Relaxed structures: C24H56BiI9N4

A uniaxial stress strained C24H56BiI9N4 along [010]. Positive strain is tensile. The atoms and the rest of the lattice relaxed, so that the only stress is the imposed one.

C24H56BiI9N4 (P-1), -1.5% uniaxial strain along [010], relaxed in PBEsol:
{"group": "P-1", "cell": {"a": 8.484, "b": 10.147, "c": 14.153, "alpha": 92.25, "beta": 102.56, "gamma": 100.39}, "sites": [["Bi", "1h", 0.5, 0.5, 0.5], ["C", "2i", 0.0575, 0.5216, 0.7278], ["C", "2i", 0.0877, 0.2832, 0.7193], ["C", "2i", 0.104, 0.4028, 0.8819], ["C", "2i", 0.1336, 0.5357, 0.8357], ["C", "2i", 0.1636, 0.2964, 0.8271], ["C", "2i", 0.1874, 0.4174, 0.9892], ["C", "2i", 0.3728, 0.8759, 0.2533], ["C", "2i", 0.4131, 0.7916, 0.0925], ["C", "2i", 0.4327, 0.8622, 0.7617], ["C", "2i", 0.4355, 0.9787, 0.3399], ["C", "2i", 0.483, 0.8919, 0.1808], ["C", "2i", 0.4942, 0.9641, 0.8487], ["H", "2i", 0.0308, 0.6295, 0.1263], ["H", "2i", 0.0473, 0.7498, 0.2966], ["H", "2i", 0.0631, 0.4047, 0.6044], ["H", "2i", 0.0779, 0.5093, 0.2874], ["H", "2i", 0.0828, 0.6131, 0.8698], ["H", "2i", 0.086, 0.6151, 0.6926], ["H", "2i", 0.1347, 0.1972, 0.8554], ["H", "2i", 0.1378, 0.2128, 0.6782], ["H", "2i", 0.1466, 0.4952, 0.0293], ["H", "2i", 0.162, 0.3223, 0.0232], ["H", "2i", 0.2466, 0.4458, 0.6839], ["H", "2i", 0.247, 0.8862, 0.216], ["H", "2i", 0.2681, 0.5734, 0.8484], ["H", "2i", 0.2921, 0.8093, 0.0533], ["H", "2i", 0.2993, 0.3232, 0.839], ["H", "2i", 0.3093, 0.8716, 0.7207], ["H", "2i", 0.3222, 0.4471, 0.9995], ["H", "2i", 0.3399, 0.1359, 0.2743], ["H", "2i", 0.35, 0.9732, 0.3888], ["H", "2i", 0.3641, 0.7746, 0.2799], ["H", "2i", 0.3869, 0.0534, 0.1081], ["H", "2i", 0.3944, 0.1265, 0.7822], ["H", "2i", 0.3961, 0.6876, 0.1141], ["H", "2i", 0.4052, 0.948, 0.8956], ["H", "2i", 0.4274, 0.7578, 0.7815], ["H", "2i", 0.4434, 0.0334, 0.6173], ["H", "2i", 0.4951, 0.8004, 0.0415], ["H", "2i", 0.4957, 0.8129, 0.6328], ["I", "1a", 0, 0, 0], ["I", "2i", 0.0321, 0.1136, 0.1992], ["I", "2i", 0.2367, 0.243, 0.4779], ["I", "2i", 0.2415, 0.6767, 0.5068], ["I", "2i", 0.4421, 0.4886, 0.2775], ["N", "2i", 0.1192, 0.4158, 0.6783], ["N", "2i", 0.4565, 0.1171, 0.3069]]}

C24H56BiI9N4 (P-1), +1.5% uniaxial strain along [010], relaxed in PBEsol:
{"group": "P-1", "cell": {"a": 8.427, "b": 10.456, "c": 14.043, "alpha": 92.36, "beta": 102.5, "gamma": 100.5}, "sites": [["Bi", "1h", 0.5, 0.5, 0.5], ["C", "2i", 0.0576, 0.5188, 0.7306], ["C", "2i", 0.0862, 0.2871, 0.7205], ["C", "2i", 0.1034, 0.4022, 0.8851], ["C", "2i", 0.134, 0.5317, 0.8393], ["C", "2i", 0.1624, 0.2988, 0.8291], ["C", "2i", 0.1876, 0.4155, 0.9931], ["C", "2i", 0.3776, 0.8829, 0.258], ["C", "2i", 0.4164, 0.7992, 0.096], ["C", "2i", 0.4334, 0.8613, 0.7608], ["C", "2i", 0.4398, 0.9849, 0.3441], ["C", "2i", 0.4866, 0.8986, 0.1838], ["C", "2i", 0.4945, 0.9624, 0.8474], ["H", "2i", 0.0324, 0.6291, 0.123], ["H", "2i", 0.0498, 0.7444, 0.2955], ["H", "2i", 0.0626, 0.4061, 0.6057], ["H", "2i", 0.0788, 0.5107, 0.2849], ["H", "2i", 0.0828, 0.6063, 0.8741], ["H", "2i", 0.0873, 0.6098, 0.6957], ["H", "2i", 0.1324, 0.2023, 0.8572], ["H", "2i", 0.136, 0.2189, 0.6786], ["H", "2i", 0.1466, 0.4905, 0.034], ["H", "2i", 0.1623, 0.3229, 0.027], ["H", "2i", 0.2476, 0.4453, 0.6861], ["H", "2i", 0.2497, 0.8903, 0.2208], ["H", "2i", 0.2694, 0.5684, 0.8522], ["H", "2i", 0.2935, 0.8144, 0.0569], ["H", "2i", 0.2991, 0.324, 0.8411], ["H", "2i", 0.3079, 0.8675, 0.72], ["H", "2i", 0.3233, 0.4447, 0.0033], ["H", "2i", 0.338, 0.1342, 0.2768], ["H", "2i", 0.3547, 0.9792, 0.394], ["H", "2i", 0.3715, 0.7853, 0.2859], ["H", "2i", 0.3844, 0.0518, 0.1093], ["H", "2i", 0.3887, 0.1168, 0.7794], ["H", "2i", 0.4015, 0.6988, 0.1187], ["H", "2i", 0.406, 0.9465, 0.8953], ["H", "2i", 0.4312, 0.7607, 0.7819], ["H", "2i", 0.4369, 0.0242, 0.6133], ["H", "2i", 0.4957, 0.8122, 0.6307], ["H", "2i", 0.4978, 0.8077, 0.0439], ["I", "1a", 0, 0, 0], ["I", "2i", 0.0297, 0.1147, 0.1992], ["I", "2i", 0.2369, 0.2488, 0.4782], ["I", "2i", 0.2409, 0.6711, 0.5086], ["I", "2i", 0.4399, 0.4905, 0.2754], ["N", "2i", 0.1192, 0.4163, 0.6802], ["N", "2i", 0.4567, 0.1184, 0.3093]]}

C24H56BiI9N4 (P-1), +1.5% uniaxial strain along [010], relaxed in r2SCAN:
{"group": "P-1", "cell": {"a": 8.574, "b": 10.47, "c": 14.143, "alpha": 92.05, "beta": 102.5, "gamma": 100.41}, "sites": [["Bi", "1h", 0.5, 0.5, 0.5], ["C", "2i", 0.0625, 0.5227, 0.7331], ["C", "2i", 0.0901, 0.2898, 0.7242], ["C", "2i", 0.1081, 0.405, 0.8871], ["C", "2i", 0.1377, 0.5347, 0.8412], ["C", "2i", 0.1673, 0.3021, 0.8318], ["C", "2i", 0.191, 0.4187, 0.9945], ["C", "2i", 0.3773, 0.8817, 0.2564], ["C", "2i", 0.4193, 0.7987, 0.0961], ["C", "2i", 0.4332, 0.8628, 0.7614], ["C", "2i", 0.4368, 0.9833, 0.3421], ["C", "2i", 0.487, 0.8973, 0.1838], ["C", "2i", 0.4928, 0.9635, 0.8474], ["H", "2i", 0.0239, 0.6264, 0.121], ["H", "2i", 0.042, 0.7402, 0.2904], ["H", "2i", 0.0684, 0.4097, 0.6103], ["H", "2i", 0.0698, 0.5066, 0.282], ["H", "2i", 0.0869, 0.6078, 0.8753], ["H", "2i", 0.092, 0.6125, 0.6986], ["H", "2i", 0.138, 0.2222, 0.6831], ["H", "2i", 0.1397, 0.2069, 0.8601], ["H", "2i", 0.1507, 0.4931, 0.0341], ["H", "2i", 0.1656, 0.3273, 0.0281], ["H", "2i", 0.2468, 0.4475, 0.6886], ["H", "2i", 0.2535, 0.8893, 0.219], ["H", "2i", 0.2693, 0.571, 0.8537], ["H", "2i", 0.2999, 0.328, 0.8426], ["H", "2i", 0.3004, 0.8142, 0.0568], ["H", "2i", 0.3129, 0.8709, 0.7197], ["H", "2i", 0.323, 0.4469, 0.0044], ["H", "2i", 0.3415, 0.1341, 0.274], ["H", "2i", 0.3525, 0.9781, 0.39], ["H", "2i", 0.3711, 0.7856, 0.2846], ["H", "2i", 0.3903, 0.0519, 0.1095], ["H", "2i", 0.3924, 0.1187, 0.779], ["H", "2i", 0.4043, 0.6994, 0.1185], ["H", "2i", 0.4052, 0.9483, 0.8937], ["H", "2i", 0.4287, 0.7634, 0.7825], ["H", "2i", 0.4436, 0.0257, 0.6155], ["H", "2i", 0.4994, 0.1925, 0.9541], ["H", "2i", 0.4996, 0.1853, 0.3657], ["I", "1a", 0, 0, 0], ["I", "2i", 0.0221, 0.1076, 0.1997], ["I", "2i", 0.2401, 0.6708, 0.5056], ["I", "2i", 0.2453, 0.2453, 0.4856], ["I", "2i", 0.4346, 0.484, 0.2747], ["N", "2i", 0.1229, 0.4194, 0.6831], ["N", "2i", 0.4551, 0.1175, 0.307]]}

C24H56BiI9N4 (P-1), +3% uniaxial strain along [010], relaxed in PBEsol:
{"group": "P-1", "cell": {"a": 8.405, "b": 10.611, "c": 14.02, "alpha": 92.4, "beta": 102.51, "gamma": 100.63}, "sites": [["Bi", "1h", 0.5, 0.5, 0.5], ["C", "2i", 0.0578, 0.5168, 0.7306], ["C", "2i", 0.0852, 0.2885, 0.7203], ["C", "2i", 0.1028, 0.4017, 0.8853], ["C", "2i", 0.1341, 0.5294, 0.8396], ["C", "2i", 0.1614, 0.2997, 0.8291], ["C", "2i", 0.1873, 0.4147, 0.9935], ["C", "2i", 0.3781, 0.8878, 0.2596], ["C", "2i", 0.4189, 0.8037, 0.0983], ["C", "2i", 0.4335, 0.8596, 0.7604], ["C", "2i", 0.4392, 0.9895, 0.3452], ["C", "2i", 0.4883, 0.9028, 0.1858], ["C", "2i", 0.4931, 0.9606, 0.8464], ["H", "2i", 0.0334, 0.629, 0.123], ["H", "2i", 0.0513, 0.7424, 0.2961], ["H", "2i", 0.063, 0.406, 0.6055], ["H", "2i", 0.0791, 0.5123, 0.2851], ["H", "2i", 0.083, 0.6029, 0.8746], ["H", "2i", 0.0879, 0.6067, 0.6959], ["H", "2i", 0.1307, 0.2045, 0.857], ["H", "2i", 0.1351, 0.2214, 0.6782], ["H", "2i", 0.1466, 0.4889, 0.0345], ["H", "2i", 0.1612, 0.3234, 0.0273], ["H", "2i", 0.2483, 0.4444, 0.6864], ["H", "2i", 0.2499, 0.8941, 0.2217], ["H", "2i", 0.2701, 0.5657, 0.8528], ["H", "2i", 0.2956, 0.8178, 0.0585], ["H", "2i", 0.2986, 0.3243, 0.8414], ["H", "2i", 0.3075, 0.8644, 0.7188], ["H", "2i", 0.3235, 0.4432, 0.0039], ["H", "2i", 0.3362, 0.1352, 0.2763], ["H", "2i", 0.3532, 0.9843, 0.3948], ["H", "2i", 0.3723, 0.7921, 0.2883], ["H", "2i", 0.3857, 0.0523, 0.1092], ["H", "2i", 0.3866, 0.1115, 0.7767], ["H", "2i", 0.4034, 0.9452, 0.8938], ["H", "2i", 0.4042, 0.705, 0.1217], ["H", "2i", 0.4316, 0.761, 0.7825], ["H", "2i", 0.4371, 0.0183, 0.6116], ["H", "2i", 0.4977, 0.8101, 0.6308], ["H", "2i", 0.4989, 0.1883, 0.9536], ["I", "1a", 0, 0, 0], ["I", "2i", 0.029, 0.1162, 0.1986], ["I", "2i", 0.2359, 0.2515, 0.4774], ["I", "2i", 0.2412, 0.6691, 0.5094], ["I", "2i", 0.4392, 0.492, 0.2752], ["N", "2i", 0.1193, 0.4158, 0.6801], ["N", "2i", 0.4555, 0.1205, 0.3095]]}

C24H56BiI9N4 (P-1), +3% uniaxial strain along [010], other dimensions held, relaxed in PBEsol:
{"group": "P-1", "cell": {"a": 8.464, "b": 10.611, "c": 14.111, "alpha": 92.21, "beta": 102.65, "gamma": 100.72}, "sites": [["Bi", "1h", 0.5, 0.5, 0.5], ["C", "2i", 0.0589, 0.518, 0.7286], ["C", "2i", 0.0862, 0.2896, 0.7194], ["C", "2i", 0.1027, 0.4031, 0.8828], ["C", "2i", 0.1346, 0.5307, 0.837], ["C", "2i", 0.1613, 0.301, 0.8277], ["C", "2i", 0.1853, 0.4162, 0.9906], ["C", "2i", 0.3763, 0.8894, 0.2604], ["C", "2i", 0.4207, 0.8063, 0.1011], ["C", "2i", 0.4336, 0.858, 0.7574], ["C", "2i", 0.4356, 0.9906, 0.3458], ["C", "2i", 0.4881, 0.9049, 0.1883], ["C", "2i", 0.4919, 0.9582, 0.8433], ["H", "2i", 0.0329, 0.6273, 0.1262], ["H", "2i", 0.0494, 0.7414, 0.2972], ["H", "2i", 0.0645, 0.4068, 0.6048], ["H", "2i", 0.0771, 0.5113, 0.2871], ["H", "2i", 0.0841, 0.6046, 0.8713], ["H", "2i", 0.0891, 0.6076, 0.6937], ["H", "2i", 0.1303, 0.2059, 0.8557], ["H", "2i", 0.1362, 0.2225, 0.6781], ["H", "2i", 0.1443, 0.4903, 0.0309], ["H", "2i", 0.1585, 0.3248, 0.0241], ["H", "2i", 0.2483, 0.4454, 0.6854], ["H", "2i", 0.2496, 0.8962, 0.2217], ["H", "2i", 0.2698, 0.5666, 0.8502], ["H", "2i", 0.2977, 0.3257, 0.8403], ["H", "2i", 0.2991, 0.8209, 0.0604], ["H", "2i", 0.3096, 0.864, 0.7149], ["H", "2i", 0.3208, 0.4448, 0.0019], ["H", "2i", 0.3359, 0.137, 0.2763], ["H", "2i", 0.3487, 0.9853, 0.394], ["H", "2i", 0.3695, 0.7936, 0.2889], ["H", "2i", 0.3884, 0.1099, 0.7733], ["H", "2i", 0.3886, 0.0556, 0.1118], ["H", "2i", 0.4014, 0.9426, 0.8895], ["H", "2i", 0.4049, 0.7074, 0.124], ["H", "2i", 0.43, 0.759, 0.779], ["H", "2i", 0.4423, 0.0177, 0.6103], ["H", "2i", 0.496, 0.1854, 0.9494], ["H", "2i", 0.499, 0.1909, 0.3701], ["I", "1a", 0, 0, 0], ["I", "2i", 0.0294, 0.1162, 0.1972], ["I", "2i", 0.2355, 0.2524, 0.4769], ["I", "2i", 0.2431, 0.6695, 0.5079], ["I", "2i", 0.4404, 0.4925, 0.2765], ["N", "2i", 0.1201, 0.4169, 0.6791], ["N", "2i", 0.4537, 0.1219, 0.3105]]}

C24H56BiI9N4 (P-1), +3% uniaxial strain along [010], other dimensions held, relaxed in r2SCAN:
{"group": "P-1", "cell": {"a": 8.621, "b": 10.624, "c": 14.157, "alpha": 91.84, "beta": 102.49, "gamma": 100.85}, "sites": [["Bi", "1h", 0.5, 0.5, 0.5], ["C", "2i", 0.0627, 0.5207, 0.7323], ["C", "2i", 0.0887, 0.2912, 0.7237], ["C", "2i", 0.1068, 0.4048, 0.8863], ["C", "2i", 0.1374, 0.5328, 0.8403], ["C", "2i", 0.165, 0.3033, 0.8313], ["C", "2i", 0.189, 0.4182, 0.9936], ["C", "2i", 0.3773, 0.8863, 0.2587], ["C", "2i", 0.4219, 0.8045, 0.0996], ["C", "2i", 0.4346, 0.8606, 0.7596], ["C", "2i", 0.4355, 0.9869, 0.3439], ["C", "2i", 0.4877, 0.9025, 0.1868], ["C", "2i", 0.4928, 0.9604, 0.8451], ["H", "2i", 0.0247, 0.6261, 0.122], ["H", "2i", 0.0429, 0.7384, 0.291], ["H", "2i", 0.0683, 0.4096, 0.6098], ["H", "2i", 0.0692, 0.5084, 0.2829], ["H", "2i", 0.0876, 0.605, 0.8742], ["H", "2i", 0.0929, 0.6093, 0.6977], ["H", "2i", 0.1358, 0.2245, 0.6829], ["H", "2i", 0.1362, 0.2093, 0.8595], ["H", "2i", 0.1493, 0.4917, 0.0329], ["H", "2i", 0.163, 0.328, 0.0273], ["H", "2i", 0.2459, 0.4469, 0.6882], ["H", "2i", 0.2542, 0.8928, 0.2208], ["H", "2i", 0.2687, 0.5688, 0.8528], ["H", "2i", 0.2972, 0.3287, 0.8423], ["H", "2i", 0.3038, 0.8189, 0.0595], ["H", "2i", 0.3149, 0.8675, 0.7175], ["H", "2i", 0.3205, 0.4464, 0.0038], ["H", "2i", 0.3403, 0.1345, 0.275], ["H", "2i", 0.3508, 0.9813, 0.3914], ["H", "2i", 0.3712, 0.7917, 0.2873], ["H", "2i", 0.3908, 0.0537, 0.1114], ["H", "2i", 0.3923, 0.1121, 0.7755], ["H", "2i", 0.4052, 0.9447, 0.8911], ["H", "2i", 0.4067, 0.7067, 0.1225], ["H", "2i", 0.4307, 0.7627, 0.7812], ["H", "2i", 0.4456, 0.0209, 0.6133], ["H", "2i", 0.4963, 0.1864, 0.9499], ["H", "2i", 0.4972, 0.1865, 0.3667], ["I", "1a", 0, 0, 0], ["I", "2i", 0.0214, 0.1082, 0.1985], ["I", "2i", 0.2425, 0.6687, 0.5058], ["I", "2i", 0.2455, 0.2479, 0.4853], ["I", "2i", 0.4355, 0.4858, 0.2748], ["N", "2i", 0.1224, 0.4191, 0.6826], ["N", "2i", 0.4535, 0.1192, 0.3084]]}
